Relaxed structures from a DFT study of Au on W's site in WS2 (P63/mmc)

They can include metastable forms and reference structures, such as a clean host or a free molecule. Learned potentials proposed many of the starting structures, and made any amorphous part.

A periodic cell (AuS36W17, charge -3), relaxed in r2SCAN+rVV10:
54
Lattice="9.5115 0 0 4.7557 8.2372 0 0 0 12.4942" pbc="T T T"
S 9.645 3.921 1.435
S 4.788 0.919 1.54
S 8.002 6.458 1.517
S 11.163 6.455 1.478
S 7.923 0.8 1.593
S 1.68 0.91 1.583
S 3.259 3.656 1.569
S 6.435 3.659 1.563
S 4.848 6.413 1.579
W 3.271 1.823 3.128
W 6.338 1.79 3.12
Au 9.106 2.097 3.09
W 4.845 4.573 3.118
W 8.009 4.696 3.097
W 11.221 4.699 3.082
W 12.703 7.209 3.148
W 6.456 7.295 3.133
W 9.585 7.323 3.11
S 9.628 3.799 4.629
S 1.718 0.868 4.697
S 4.824 0.904 4.699
S 3.24 3.674 4.665
S 6.449 3.664 4.652
S 4.855 6.397 4.682
S 8.02 6.444 4.702
S 11.142 6.428 4.736
S 7.839 0.757 4.822
S 3.168 1.832 7.786
S 6.341 1.825 7.783
S 9.516 1.833 7.789
S 4.762 4.574 7.787
S 7.924 4.579 7.794
S 11.096 4.576 7.787
S 6.337 7.324 7.789
S 9.511 7.326 7.787
S 12.681 7.328 7.784
W 11.1 6.408 9.35
W 1.592 0.918 9.353
W 4.761 0.919 9.351
W 7.931 0.928 9.35
W 3.176 3.67 9.353
W 6.346 3.655 9.356
W 9.519 3.666 9.355
W 4.762 6.406 9.356
W 7.929 6.417 9.357
S 3.17 1.833 10.921
S 6.339 1.826 10.921
S 9.514 1.831 10.917
S 4.763 4.577 10.922
S 7.923 4.577 10.915
S 11.095 4.581 10.918
S 6.337 7.326 10.922
S 9.514 7.323 10.917
S 12.681 7.327 10.912

A periodic cell (AuS36W17, charge -3), relaxed in r2SCAN+rVV10:
54
Lattice="9.5115 0 0 4.7557 8.2372 0 0 0 12.4942" pbc="T T T"
S 9.488 4.246 1.246
S 4.753 0.925 1.55
S 1.641 0.864 1.63
S 7.86 0.88 1.633
S 3.149 3.642 1.612
S 6.343 3.656 1.617
S 7.865 6.541 1.619
S 11.137 6.554 1.622
S 4.746 6.406 1.654
Au 9.507 2.292 2.533
W 7.956 4.682 3.092
W 11.039 4.67 3.081
W 3.239 1.764 3.186
W 6.248 1.783 3.185
W 4.742 4.566 3.171
W 12.693 7.285 3.246
W 9.494 7.401 3.185
W 6.3 7.29 3.251
S 3.092 3.654 4.665
S 6.397 3.663 4.67
S 9.493 3.806 4.707
S 7.927 6.413 4.741
S 11.062 6.403 4.736
S 1.619 0.891 4.769
S 4.753 0.915 4.818
S 7.874 0.888 4.777
S 4.743 6.342 4.796
S 3.165 1.819 7.787
S 6.343 1.823 7.79
S 9.509 1.833 7.795
S 4.755 4.572 7.787
S 7.923 4.567 7.792
S 11.096 4.571 7.795
S 6.336 7.32 7.793
S 9.507 7.323 7.788
S 12.683 7.329 7.786
W 1.585 0.919 9.358
W 4.751 0.915 9.357
W 7.933 0.918 9.359
W 3.181 3.652 9.357
W 6.336 3.658 9.358
W 9.51 3.665 9.363
W 4.751 6.405 9.358
W 7.929 6.405 9.354
W 11.098 6.418 9.352
S 3.167 1.822 10.928
S 6.34 1.822 10.927
S 9.51 1.833 10.931
S 4.755 4.575 10.925
S 7.913 4.573 10.915
S 11.107 4.579 10.911
S 6.336 7.316 10.918
S 9.51 7.317 10.922
S 12.68 7.319 10.918

A periodic cell (AuS76W37, charge -1), relaxed in r2SCAN+rVV10:
114
Lattice="-11.0967 -8.2372 0 -12.6819 5.4914 0 -6.341 0 -12.4942" pbc="T T T"
S -25.314 -1.857 -10.951
S -9.576 -1.88 -10.953
S -11.142 0.889 -10.951
S -15.796 3.626 -10.952
S -15.718 -7.362 -10.941
S -23.745 -4.579 -10.935
S -20.57 -4.57 -10.914
S -14.295 -4.57 -10.916
S -17.434 -4.413 -10.934
S -22.179 -1.83 -10.934
S -19.03 -1.764 -10.936
S -15.849 -1.766 -10.939
S -12.706 -1.842 -10.937
S -23.797 0.899 -10.933
S -20.619 0.927 -10.935
S -17.44 0.943 -10.939
S -14.261 0.923 -10.938
S -8.071 0.855 -10.94
S -19.023 3.652 -10.922
Au -17.449 -7.031 -9.375
W -14.163 -6.415 -9.373
W -25.328 -3.677 -9.371
W -22.167 -3.658 -9.37
W -12.699 -3.666 -9.371
W -19 -3.574 -9.368
W -15.866 -3.572 -9.37
W -8.025 -1.021 -9.372
W -23.766 -0.932 -9.37
W -20.614 -0.887 -9.37
W -17.436 -0.865 -9.37
W -14.268 -0.892 -9.371
W -11.132 -0.936 -9.371
W -22.223 1.816 -9.37
W -19.028 1.836 -9.371
W -15.837 1.831 -9.371
W -12.682 1.827 -9.371
W -9.614 1.82 -9.369
W -17.348 4.483 -9.372
S -15.726 -7.361 -7.81
S -20.571 -4.569 -7.823
S -14.294 -4.571 -7.827
S -11.115 -4.592 -7.807
S -17.433 -4.411 -7.802
S -25.316 -1.856 -7.791
S -9.574 -1.877 -7.789
S -22.18 -1.829 -7.806
S -19.029 -1.763 -7.803
S -15.848 -1.765 -7.801
S -12.706 -1.842 -7.804
S -20.618 0.928 -7.806
S -17.44 0.944 -7.803
S -14.261 0.923 -7.804
S -11.144 0.889 -7.79
S -8.072 0.859 -7.803
S -15.796 3.626 -7.792
S -19.023 3.653 -7.822
S -12.649 3.658 -7.807
S -17.437 -6.405 -4.692
S -14.264 -6.405 -4.684
S -11.096 -6.403 -4.679
S -22.193 -3.658 -4.683
S -19.023 -3.658 -4.691
S -15.849 -3.659 -4.689
S -12.68 -3.66 -4.682
S -9.514 -3.662 -4.68
S -20.61 -0.914 -4.682
S -17.438 -0.915 -4.687
S -14.265 -0.915 -4.684
S -11.097 -0.916 -4.682
S -7.928 -0.917 -4.686
S -4.754 -0.916 -4.687
S -19.025 1.831 -4.685
S -15.852 1.83 -4.684
S -12.682 1.832 -4.683
S -9.513 1.831 -4.687
S -14.266 4.578 -4.682
W -12.681 -7.321 -3.12
W -20.606 -4.574 -3.126
W -17.436 -4.573 -3.13
W -14.266 -4.573 -3.123
W -11.097 -4.573 -3.116
W -7.926 -4.574 -3.121
W -22.193 -1.829 -3.119
W -19.022 -1.829 -3.125
W -15.852 -1.83 -3.126
W -12.681 -1.83 -3.121
W -9.51 -1.83 -3.121
W -6.34 -1.83 -3.125
W -17.438 0.916 -3.125
W -14.266 0.916 -3.123
W -11.096 0.916 -3.123
W -7.925 0.917 -3.129
W -4.755 0.917 -3.128
W -15.852 3.662 -3.124
W -12.681 3.662 -3.122
S -14.27 -6.406 -1.563
S -11.097 -6.405 -1.555
S -22.19 -3.662 -1.561
S -19.02 -3.661 -1.566
S -15.853 -3.66 -1.564
S -12.683 -3.658 -1.556
S -9.51 -3.659 -1.556
S -6.341 -3.66 -1.562
S -20.606 -0.915 -1.56
S -17.437 -0.915 -1.565
S -14.269 -0.915 -1.562
S -11.095 -0.914 -1.56
S -7.924 -0.912 -1.565
S -4.756 -0.914 -1.565
S -15.853 1.83 -1.564
S -12.681 1.831 -1.561
S -9.508 1.831 -1.566
S -6.341 1.833 -1.569
S -14.268 4.575 -1.561

A periodic cell (AuS76W37, charge +1), relaxed in r2SCAN+rVV10:
114
Lattice="-11.0967 -8.2372 0 -12.6819 5.4914 0 -6.341 0 -12.4942" pbc="T T T"
S -17.418 -4.417 -10.961
S -19.034 -1.767 -10.954
S -11.147 0.888 -10.956
S -15.789 -7.365 -10.919
S -23.765 -4.584 -10.94
S -20.599 -4.582 -10.917
S -14.262 -4.594 -10.925
S -25.326 -1.853 -10.935
S -12.684 -1.853 -10.934
S -9.537 -1.855 -10.949
S -22.187 -1.84 -10.938
S -15.844 -1.792 -10.949
S -8.014 0.832 -10.943
S -23.775 0.9 -10.94
S -20.613 0.919 -10.933
S -17.427 0.921 -10.938
S -14.261 0.908 -10.936
S -19.005 3.639 -10.931
S -15.823 3.633 -10.937
W -14.235 -6.456 -9.369
Au -17.902 -6.115 -9.374
W -25.339 -3.68 -9.371
W -22.193 -3.665 -9.372
W -12.674 -3.685 -9.371
W -15.78 -3.583 -9.371
W -19.023 -3.538 -9.372
W -7.938 -1.027 -9.372
W -23.758 -0.924 -9.371
W -20.616 -0.906 -9.371
W -17.439 -0.896 -9.371
W -14.26 -0.917 -9.371
W -11.112 -0.926 -9.372
W -22.205 1.823 -9.371
W -19.013 1.824 -9.371
W -15.837 1.818 -9.37
W -12.685 1.827 -9.371
W -9.608 1.764 -9.372
W -17.404 4.543 -9.369
S -15.786 -7.366 -7.818
S -20.599 -4.583 -7.827
S -14.262 -4.593 -7.816
S -11.092 -4.592 -7.803
S -17.418 -4.421 -7.784
S -25.324 -1.853 -7.806
S -12.683 -1.852 -7.808
S -9.537 -1.855 -7.795
S -22.187 -1.84 -7.805
S -19.035 -1.767 -7.788
S -15.844 -1.792 -7.793
S -8.012 0.833 -7.804
S -20.614 0.919 -7.809
S -17.428 0.921 -7.803
S -14.26 0.908 -7.805
S -11.145 0.888 -7.788
S -19.007 3.639 -7.809
S -15.822 3.632 -7.804
S -12.667 3.653 -7.802
S -17.435 -6.406 -4.689
S -14.264 -6.407 -4.687
S -11.094 -6.406 -4.682
S -22.191 -3.658 -4.685
S -19.022 -3.658 -4.686
S -15.85 -3.66 -4.686
S -12.681 -3.662 -4.685
S -9.51 -3.662 -4.684
S -20.608 -0.914 -4.683
S -17.437 -0.914 -4.684
S -14.266 -0.914 -4.685
S -11.095 -0.915 -4.686
S -7.925 -0.916 -4.686
S -4.753 -0.915 -4.688
S -19.022 1.831 -4.684
S -15.852 1.832 -4.685
S -12.681 1.833 -4.685
S -9.511 1.831 -4.687
S -14.265 4.578 -4.685
W -12.68 -7.321 -3.124
W -20.607 -4.575 -3.125
W -17.437 -4.576 -3.126
W -14.266 -4.577 -3.125
W -11.095 -4.576 -3.123
W -7.925 -4.577 -3.123
W -22.191 -1.83 -3.121
W -19.022 -1.829 -3.123
W -15.851 -1.83 -3.124
W -12.681 -1.83 -3.126
W -9.51 -1.83 -3.125
W -6.339 -1.83 -3.125
W -17.436 0.916 -3.124
W -14.266 0.916 -3.125
W -11.095 0.916 -3.125
W -7.925 0.916 -3.127
W -4.753 0.915 -3.128
W -15.851 3.662 -3.125
W -12.679 3.663 -3.124
S -14.268 -6.407 -1.563
S -11.095 -6.406 -1.56
S -22.19 -3.661 -1.561
S -19.022 -3.661 -1.564
S -15.851 -3.661 -1.565
S -12.682 -3.659 -1.563
S -9.51 -3.659 -1.563
S -6.34 -3.66 -1.563
S -20.606 -0.916 -1.56
S -17.436 -0.914 -1.563
S -14.266 -0.914 -1.565
S -11.095 -0.914 -1.565
S -7.924 -0.913 -1.566
S -4.754 -0.914 -1.565
S -15.85 1.832 -1.564
S -12.68 1.831 -1.564
S -9.51 1.831 -1.566
S -6.34 1.831 -1.568
S -14.266 4.577 -1.564

A periodic cell (AuS76W37, charge -3), relaxed in r2SCAN+rVV10:
114
Lattice="-11.0967 -8.2372 0 -12.6819 5.4914 0 -6.341 0 -12.4942" pbc="T T T"
S -25.301 -1.868 -10.971
S -9.571 -1.87 -10.957
S -11.143 0.882 -10.971
S -15.791 3.627 -10.962
S -15.719 -7.344 -10.925
S -23.75 -4.591 -10.931
S -20.587 -4.562 -10.911
S -14.287 -4.571 -10.915
S -17.442 -4.473 -10.935
S -22.174 -1.829 -10.932
S -19.024 -1.783 -10.94
S -15.855 -1.787 -10.95
S -12.702 -1.842 -10.936
S -23.791 0.896 -10.933
S -20.617 0.928 -10.935
S -17.438 0.934 -10.936
S -14.266 0.913 -10.937
S -8.051 0.895 -10.93
S -19.024 3.657 -10.912
Au -17.437 -7.026 -9.364
W -14.113 -6.416 -9.377
W -25.332 -3.677 -9.371
W -22.172 -3.659 -9.369
W -12.695 -3.668 -9.374
W -19.029 -3.589 -9.371
W -15.849 -3.584 -9.377
W -8.03 -1.026 -9.37
W -23.769 -0.943 -9.372
W -20.6 -0.886 -9.37
W -17.433 -0.886 -9.373
W -14.282 -0.904 -9.374
W -11.126 -0.929 -9.371
W -22.223 1.825 -9.371
W -19.026 1.837 -9.371
W -15.833 1.836 -9.372
W -12.678 1.803 -9.371
W -9.666 1.834 -9.364
W -17.333 4.464 -9.371
S -15.72 -7.351 -7.806
S -20.588 -4.559 -7.824
S -14.289 -4.572 -7.837
S -11.112 -4.594 -7.81
S -17.435 -4.479 -7.818
S -25.307 -1.866 -7.773
S -9.573 -1.871 -7.784
S -22.175 -1.827 -7.809
S -19.021 -1.783 -7.803
S -15.856 -1.79 -7.799
S -12.705 -1.844 -7.81
S -20.616 0.929 -7.806
S -17.437 0.933 -7.808
S -14.268 0.911 -7.807
S -11.151 0.88 -7.769
S -8.064 0.894 -7.809
S -15.791 3.625 -7.781
S -12.656 3.646 -7.811
S -19.023 3.655 -7.829
S -17.436 -6.406 -4.695
S -14.264 -6.406 -4.687
S -11.096 -6.404 -4.681
S -22.194 -3.658 -4.684
S -19.022 -3.661 -4.696
S -15.851 -3.661 -4.694
S -12.68 -3.66 -4.684
S -9.514 -3.662 -4.681
S -20.61 -0.914 -4.684
S -17.438 -0.914 -4.689
S -14.265 -0.914 -4.684
S -11.097 -0.918 -4.685
S -7.927 -0.917 -4.688
S -4.753 -0.915 -4.691
S -19.025 1.83 -4.687
S -15.852 1.831 -4.685
S -12.681 1.833 -4.685
S -9.511 1.831 -4.691
S -14.265 4.578 -4.683
W -12.681 -7.321 -3.12
W -20.606 -4.574 -3.126
W -17.437 -4.573 -3.132
W -14.267 -4.573 -3.124
W -11.097 -4.574 -3.116
W -7.927 -4.576 -3.122
W -22.194 -1.829 -3.119
W -19.023 -1.832 -3.126
W -15.853 -1.832 -3.128
W -12.681 -1.831 -3.12
W -9.512 -1.831 -3.12
W -6.339 -1.829 -3.126
W -17.438 0.917 -3.125
W -14.266 0.917 -3.123
W -11.097 0.914 -3.125
W -7.924 0.915 -3.13
W -4.756 0.916 -3.128
W -15.852 3.662 -3.124
W -12.682 3.661 -3.12
S -14.269 -6.405 -1.561
S -11.096 -6.405 -1.553
S -22.19 -3.662 -1.559
S -19.02 -3.662 -1.566
S -15.854 -3.66 -1.563
S -12.683 -3.661 -1.553
S -9.512 -3.66 -1.553
S -6.341 -3.659 -1.561
S -20.606 -0.916 -1.558
S -17.437 -0.915 -1.565
S -14.269 -0.915 -1.562
S -11.095 -0.914 -1.557
S -7.923 -0.913 -1.564
S -4.755 -0.913 -1.562
S -15.852 1.831 -1.562
S -12.68 1.83 -1.558
S -9.508 1.83 -1.567
S -6.341 1.834 -1.568
S -14.268 4.577 -1.557

A periodic cell (AuS76W37, charge -2, atomic moments summing to 0.8 μB), relaxed in r2SCAN+rVV10:
114
Lattice="-11.0967 -8.2372 0 -12.6819 5.4914 0 -6.341 0 -12.4942" pbc="T T T"
S -25.306 -1.861 -10.962
S -9.574 -1.875 -10.955
S -11.143 0.886 -10.961
S -15.795 3.627 -10.956
S -15.714 -7.353 -10.94
S -23.748 -4.585 -10.931
S -20.577 -4.567 -10.907
S -14.287 -4.567 -10.919
S -17.439 -4.453 -10.929
S -22.176 -1.829 -10.931
S -19.025 -1.776 -10.935
S -15.853 -1.781 -10.944
S -12.704 -1.84 -10.935
S -23.792 0.898 -10.932
S -20.618 0.927 -10.934
S -17.44 0.937 -10.937
S -14.266 0.917 -10.937
S -8.062 0.872 -10.939
S -19.025 3.653 -10.918
Au -17.444 -7.024 -9.376
W -14.138 -6.41 -9.38
W -25.331 -3.675 -9.372
W -22.17 -3.657 -9.367
W -12.696 -3.666 -9.373
W -19.012 -3.583 -9.365
W -15.852 -3.582 -9.373
W -8.027 -1.025 -9.372
W -23.767 -0.937 -9.37
W -20.607 -0.887 -9.368
W -17.434 -0.877 -9.37
W -14.277 -0.898 -9.372
W -11.128 -0.931 -9.371
W -22.222 1.822 -9.37
W -19.026 1.836 -9.371
W -15.836 1.833 -9.372
W -12.682 1.816 -9.37
W -9.64 1.824 -9.362
W -17.344 4.475 -9.374
S -15.728 -7.354 -7.81
S -20.58 -4.564 -7.821
S -14.288 -4.571 -7.833
S -11.112 -4.592 -7.809
S -17.432 -4.449 -7.806
S -25.316 -1.859 -7.784
S -9.572 -1.872 -7.786
S -22.178 -1.827 -7.806
S -19.024 -1.773 -7.801
S -15.852 -1.782 -7.799
S -12.705 -1.842 -7.809
S -20.617 0.929 -7.805
S -17.439 0.938 -7.805
S -14.267 0.917 -7.806
S -11.151 0.884 -7.778
S -8.067 0.88 -7.809
S -15.796 3.628 -7.788
S -19.024 3.655 -7.827
S -12.656 3.652 -7.809
S -17.436 -6.405 -4.694
S -14.264 -6.405 -4.685
S -11.096 -6.403 -4.68
S -22.193 -3.658 -4.684
S -19.022 -3.66 -4.694
S -15.85 -3.66 -4.692
S -12.68 -3.66 -4.683
S -9.514 -3.661 -4.68
S -20.61 -0.914 -4.683
S -17.438 -0.915 -4.689
S -14.264 -0.915 -4.684
S -11.096 -0.917 -4.683
S -7.927 -0.917 -4.687
S -4.754 -0.915 -4.689
S -19.025 1.831 -4.687
S -15.851 1.831 -4.685
S -12.681 1.833 -4.684
S -9.512 1.831 -4.689
S -14.265 4.578 -4.683
W -12.681 -7.321 -3.12
W -20.606 -4.574 -3.126
W -17.437 -4.574 -3.131
W -14.267 -4.573 -3.123
W -11.097 -4.574 -3.115
W -7.927 -4.575 -3.121
W -22.194 -1.829 -3.119
W -19.023 -1.831 -3.126
W -15.852 -1.831 -3.127
W -12.681 -1.831 -3.119
W -9.511 -1.831 -3.12
W -6.34 -1.83 -3.125
W -17.439 0.916 -3.125
W -14.267 0.916 -3.122
W -11.097 0.915 -3.123
W -7.925 0.916 -3.129
W -4.756 0.916 -3.127
W -15.852 3.662 -3.124
W -12.682 3.662 -3.121
S -14.269 -6.405 -1.562
S -11.096 -6.405 -1.553
S -22.19 -3.661 -1.559
S -19.02 -3.661 -1.565
S -15.853 -3.66 -1.564
S -12.682 -3.66 -1.553
S -9.511 -3.66 -1.553
S -6.34 -3.659 -1.561
S -20.605 -0.915 -1.559
S -17.437 -0.915 -1.565
S -14.269 -0.915 -1.561
S -11.095 -0.914 -1.557
S -7.923 -0.913 -1.563
S -4.756 -0.913 -1.563
S -15.853 1.83 -1.563
S -12.681 1.831 -1.559
S -9.508 1.831 -1.566
S -6.34 1.834 -1.568
S -14.267 4.576 -1.558

A periodic cell (AuS76W37, atomic moments summing to 0.8 μB), relaxed in r2SCAN+rVV10:
114
Lattice="-11.0967 -8.2372 0 -12.6819 5.4914 0 -6.341 0 -12.4942" pbc="T T T"
S -15.724 -7.369 -10.955
S -9.589 -1.862 -10.951
S -25.332 -1.847 -10.954
S -11.159 0.905 -10.951
S -15.821 3.633 -10.953
S -23.777 -4.571 -10.934
S -14.312 -4.562 -10.915
S -20.619 -4.549 -10.924
S -17.45 -4.453 -10.931
S -22.202 -1.813 -10.935
S -19.048 -1.78 -10.931
S -15.871 -1.769 -10.938
S -12.723 -1.829 -10.937
S -23.813 0.916 -10.934
S -20.635 0.934 -10.937
S -17.465 0.943 -10.938
S -14.287 0.928 -10.936
S -8.074 0.887 -10.938
S -19.047 3.672 -10.919
Au -17.448 -6.963 -9.377
W -14.172 -6.405 -9.371
W -25.357 -3.668 -9.371
W -12.715 -3.651 -9.37
W -22.202 -3.641 -9.369
W -19.046 -3.598 -9.366
W -15.899 -3.577 -9.367
W -8.048 -0.979 -9.373
W -23.787 -0.914 -9.37
W -20.632 -0.882 -9.369
W -17.457 -0.87 -9.369
W -14.287 -0.888 -9.37
W -11.146 -0.921 -9.37
W -22.233 1.827 -9.37
W -19.05 1.842 -9.371
W -15.867 1.835 -9.37
W -12.706 1.836 -9.37
W -9.639 1.857 -9.37
W -17.362 4.508 -9.372
S -15.733 -7.365 -7.796
S -20.621 -4.55 -7.813
S -14.31 -4.564 -7.824
S -11.131 -4.575 -7.806
S -17.45 -4.447 -7.799
S -9.587 -1.86 -7.79
S -25.333 -1.847 -7.787
S -22.203 -1.812 -7.804
S -19.049 -1.777 -7.806
S -15.87 -1.766 -7.8
S -12.722 -1.829 -7.803
S -20.635 0.936 -7.803
S -17.465 0.944 -7.802
S -14.287 0.929 -7.804
S -11.159 0.904 -7.789
S -8.071 0.892 -7.81
S -15.822 3.634 -7.789
S -19.048 3.674 -7.825
S -12.682 3.666 -7.805
S -17.436 -6.405 -4.69
S -14.264 -6.405 -4.684
S -11.095 -6.404 -4.68
S -22.192 -3.659 -4.683
S -19.022 -3.659 -4.689
S -15.85 -3.659 -4.688
S -12.681 -3.66 -4.683
S -9.513 -3.661 -4.682
S -20.609 -0.914 -4.683
S -17.437 -0.915 -4.686
S -14.265 -0.915 -4.684
S -11.096 -0.915 -4.683
S -7.927 -0.916 -4.686
S -4.754 -0.916 -4.686
S -19.024 1.831 -4.685
S -15.852 1.83 -4.684
S -12.681 1.832 -4.683
S -9.512 1.831 -4.686
S -14.265 4.577 -4.682
W -12.68 -7.321 -3.121
W -20.606 -4.575 -3.125
W -17.436 -4.574 -3.128
W -14.266 -4.573 -3.123
W -11.097 -4.574 -3.118
W -7.927 -4.574 -3.122
W -22.193 -1.829 -3.12
W -19.022 -1.83 -3.125
W -15.852 -1.83 -3.125
W -12.681 -1.83 -3.122
W -9.511 -1.83 -3.122
W -6.34 -1.83 -3.124
W -17.438 0.916 -3.124
W -14.266 0.916 -3.122
W -11.096 0.916 -3.123
W -7.924 0.916 -3.127
W -4.755 0.916 -3.126
W -15.851 3.661 -3.123
W -12.68 3.662 -3.122
S -14.268 -6.405 -1.563
S -11.096 -6.405 -1.557
S -22.19 -3.662 -1.561
S -19.02 -3.661 -1.564
S -15.853 -3.66 -1.563
S -12.683 -3.659 -1.558
S -9.511 -3.659 -1.558
S -6.341 -3.66 -1.562
S -20.606 -0.915 -1.561
S -17.437 -0.914 -1.564
S -14.268 -0.915 -1.562
S -11.096 -0.915 -1.56
S -7.925 -0.913 -1.564
S -4.755 -0.914 -1.564
S -15.853 1.83 -1.563
S -12.681 1.831 -1.561
S -9.509 1.831 -1.565
S -6.34 1.833 -1.567
S -14.267 4.576 -1.561

A periodic cell (AuS76W37, charge -1), relaxed in r2SCAN+rVV10:
114
Lattice="-11.0967 -8.2372 0 -12.6819 5.4914 0 -6.341 0 -12.4942" pbc="T T T"
S -15.815 -7.437 -10.963
S -23.768 -4.624 -10.97
S -17.478 -4.406 -10.961
S -25.36 -1.897 -10.976
S -22.219 -1.894 -10.965
S -12.745 -1.909 -10.974
S -9.604 -1.92 -10.999
S -23.86 0.847 -10.969
S -11.166 0.847 -10.981
S -8.04 0.8 -10.972
S -20.675 0.876 -10.984
S -17.465 0.888 -10.986
S -14.287 0.878 -10.982
S -19.066 3.591 -11.016
S -15.834 3.587 -11.001
S -14.386 -4.65 -10.911
S -20.568 -4.641 -10.905
S -19.071 -1.826 -10.935
S -15.88 -1.832 -10.939
W -7.991 -1.037 -9.468
W -17.452 4.452 -9.464
W -14.278 -6.537 -9.42
W -25.365 -3.722 -9.416
W -22.198 -3.716 -9.391
W -12.754 -3.728 -9.395
W -23.804 -0.976 -9.402
W -11.162 -0.982 -9.418
W -20.671 -0.921 -9.405
W -17.473 -0.893 -9.394
W -14.28 -0.929 -9.406
W -9.574 1.698 -9.422
W -22.272 1.772 -9.418
W -19.071 1.789 -9.435
W -15.869 1.791 -9.42
W -12.714 1.786 -9.409
W -19.015 -3.606 -9.329
W -15.934 -3.609 -9.327
Au -17.469 -6.044 -8.851
S -9.574 -1.899 -7.864
S -20.669 0.906 -7.855
S -19.069 3.61 -7.897
S -15.865 3.602 -7.86
S -15.809 -7.474 -7.839
S -20.616 -4.661 -7.842
S -14.336 -4.664 -7.841
S -11.157 -4.637 -7.842
S -25.367 -1.904 -7.841
S -22.222 -1.882 -7.834
S -12.729 -1.895 -7.839
S -19.096 -1.742 -7.825
S -15.851 -1.745 -7.823
S -11.164 0.84 -7.843
S -8.037 0.775 -7.848
S -17.476 0.924 -7.847
S -14.293 0.893 -7.843
S -12.694 3.609 -7.84
S -17.479 -4.093 -7.537
S -17.432 -6.401 -4.704
S -14.258 -6.403 -4.696
S -11.091 -6.404 -4.692
S -22.188 -3.656 -4.694
S -19.028 -3.653 -4.687
S -15.84 -3.654 -4.691
S -12.676 -3.66 -4.696
S -9.508 -3.661 -4.696
S -20.606 -0.912 -4.692
S -17.435 -0.913 -4.694
S -14.262 -0.913 -4.697
S -11.091 -0.914 -4.7
S -7.921 -0.915 -4.699
S -4.751 -0.913 -4.698
S -19.021 1.832 -4.697
S -15.85 1.834 -4.698
S -12.677 1.835 -4.699
S -9.508 1.835 -4.699
S -14.261 4.582 -4.697
W -12.677 -7.319 -3.13
W -20.607 -4.575 -3.13
W -17.434 -4.571 -3.137
W -14.259 -4.575 -3.131
W -11.092 -4.573 -3.13
W -7.924 -4.574 -3.132
W -22.189 -1.828 -3.128
W -19.021 -1.825 -3.129
W -15.847 -1.826 -3.132
W -12.676 -1.829 -3.136
W -9.507 -1.829 -3.136
W -6.337 -1.829 -3.135
W -17.435 0.918 -3.135
W -14.263 0.918 -3.138
W -11.092 0.916 -3.138
W -7.922 0.918 -3.14
W -4.75 0.919 -3.139
W -15.848 3.664 -3.136
W -12.678 3.664 -3.135
S -14.263 -6.406 -1.569
S -11.092 -6.403 -1.565
S -22.19 -3.659 -1.568
S -19.018 -3.659 -1.569
S -15.847 -3.659 -1.572
S -12.676 -3.657 -1.569
S -9.507 -3.656 -1.568
S -6.339 -3.658 -1.572
S -20.606 -0.911 -1.563
S -17.433 -0.911 -1.57
S -14.26 -0.911 -1.574
S -11.091 -0.913 -1.575
S -7.922 -0.911 -1.575
S -4.752 -0.911 -1.575
S -15.848 1.834 -1.576
S -12.677 1.831 -1.576
S -9.507 1.828 -1.574
S -6.337 1.834 -1.579
S -14.264 4.579 -1.571

A periodic cell (AuS36W17, charge -1), relaxed in r2SCAN+rVV10:
54
Lattice="9.5115 0 0 4.7557 8.2372 0 0 0 12.4942" pbc="T T T"
S 7.824 0.852 1.422
S 9.499 3.979 1.447
S 4.716 0.971 1.548
S 6.392 3.685 1.54
S 4.789 6.389 1.527
S 11.087 6.443 1.532
S 7.935 6.512 1.511
S 3.127 3.661 1.606
S 1.564 0.912 1.652
W 6.36 1.816 3.036
W 12.706 7.314 3.034
W 4.771 4.581 3.1
W 7.966 4.732 3.079
W 6.368 7.26 3.136
W 9.52 7.392 3.105
W 3.17 1.805 3.163
W 11.063 4.694 3.152
Au 9.73 2.217 3.398
S 8.018 0.947 4.541
S 6.413 3.661 4.608
S 4.831 0.972 4.665
S 3.174 3.689 4.674
S 4.748 6.402 4.653
S 7.96 6.475 4.707
S 11.157 6.546 4.661
S 1.802 0.75 4.853
S 9.511 4.081 4.855
S 3.17 1.837 7.816
S 6.34 1.835 7.816
S 9.508 1.838 7.812
S 4.753 4.581 7.816
S 7.917 4.585 7.822
S 11.097 4.586 7.817
S 6.336 7.325 7.821
S 9.508 7.33 7.818
S 12.681 7.331 7.817
W 1.586 0.926 9.374
W 4.757 0.927 9.378
W 7.929 0.927 9.379
W 3.172 3.669 9.377
W 6.34 3.669 9.378
W 9.512 3.674 9.375
W 4.756 6.415 9.38
W 7.926 6.418 9.38
W 11.1 6.419 9.378
S 3.165 1.834 10.94
S 6.339 1.835 10.941
S 9.51 1.84 10.938
S 4.75 4.578 10.94
S 7.921 4.583 10.936
S 11.096 4.583 10.935
S 6.336 7.332 10.939
S 9.511 7.329 10.939
S 12.68 7.329 10.94
